Relaxed structures: Nb5CN4

Films of Nb5CN4 with (001) faces were cut to different thicknesses. Each has the bulk's composition, and bare surfaces. The in-plane lattice was held at the bulk's, and all atoms relaxed.

Nb5CN4 (I4/m), relaxed in PBE (Quantum ESPRESSO):
{"group": "I4/m", "cell": {"a": 7.039, "c": 4.414}, "sites": [["C", "2b", 0, 0, 0.5], ["N", "8h", 0.0931, 0.69, 0], ["Nb", "2a", 0, 0, 0], ["Nb", "8h", 0.1099, 0.7134, 0.5]]}

The (001) surface of Nb5CN4 (I4/m), 4.4 Å film, relaxed in PBE (Quantum ESPRESSO):
20
Lattice="7.0388 0 0 0 7.0388 0 0 0 15.2053" pbc="T T F"
C 0 0 6.247
N 4.189 1.413 6.427
N 1.413 2.85 6.427
N 5.626 4.189 6.427
N 2.85 5.626 6.427
Nb 2.023 0.682 6.636
Nb 6.357 2.023 6.636
Nb 3.519 3.519 6.639
Nb 0.682 5.016 6.636
Nb 5.016 6.357 6.636
Nb 0 0 8.566
Nb 4.201 1.497 8.569
Nb 1.497 2.838 8.569
Nb 5.542 4.201 8.569
Nb 2.838 5.542 8.569
N 2.106 0.67 8.779
N 6.369 2.106 8.779
N 0.67 4.933 8.779
N 4.933 6.369 8.779
C 3.519 3.519 8.958

The (001) surface of Nb5CN4 (I4/m), 6.6 Å film, relaxed in PBE (Quantum ESPRESSO):
30
Lattice="7.0388 0 0 0 7.0388 0 0 0 17.4106" pbc="T T F"
C 0 0 6.261
N 4.205 1.406 6.416
N 1.406 2.834 6.416
N 5.633 4.205 6.416
N 2.834 5.633 6.416
Nb 2.024 0.697 6.637
Nb 6.342 2.024 6.637
Nb 3.519 3.519 6.645
Nb 0.697 5.015 6.637
Nb 5.015 6.342 6.637
Nb 0 0 8.705
N 2.229 0.648 8.705
Nb 4.289 1.477 8.705
N 6.39 2.229 8.705
Nb 1.477 2.749 8.705
C 3.519 3.519 8.705
Nb 5.562 4.289 8.705
N 0.648 4.81 8.705
Nb 2.749 5.562 8.705
N 4.81 6.39 8.705
Nb 2.024 0.697 10.774
Nb 6.342 2.024 10.774
Nb 3.519 3.519 10.766
Nb 0.697 5.015 10.774
Nb 5.015 6.342 10.774
N 4.205 1.406 10.995
N 1.406 2.834 10.995
N 5.633 4.205 10.995
N 2.834 5.633 10.995
C 0 0 11.15

The (001) surface of Nb5CN4 (I4/m), 8.8 Å film, relaxed in PBE (Quantum ESPRESSO):
40
Lattice="7.0388 0 0 0 7.0388 0 0 0 19.616" pbc="T T F"
C 0 0 6.218
N 4.208 1.407 6.372
N 1.407 2.831 6.372
N 5.632 4.208 6.372
N 2.831 5.632 6.372
Nb 2.036 0.683 6.611
Nb 6.356 2.036 6.611
Nb 3.519 3.519 6.607
Nb 0.683 5.003 6.611
Nb 5.003 6.356 6.611
Nb 0 0 8.621
Nb 4.254 1.484 8.621
Nb 1.484 2.784 8.621
Nb 5.555 4.254 8.621
Nb 2.784 5.555 8.621
N 2.152 0.671 8.715
N 6.368 2.152 8.715
N 0.671 4.886 8.715
N 4.886 6.368 8.715
C 3.519 3.519 8.755
C 0 0 10.861
N 4.19 1.367 10.9
N 1.367 2.849 10.9
N 5.672 4.19 10.9
N 2.849 5.672 10.9
Nb 2.036 0.735 10.995
Nb 6.304 2.036 10.995
Nb 3.519 3.519 10.995
Nb 0.735 5.003 10.995
Nb 5.003 6.304 10.995
Nb 0 0 13.009
Nb 4.202 1.483 13.005
Nb 1.483 2.836 13.005
Nb 5.556 4.202 13.005
Nb 2.836 5.556 13.005
N 2.113 0.689 13.244
N 6.35 2.113 13.244
N 0.689 4.926 13.244
N 4.926 6.35 13.244
C 3.519 3.519 13.398
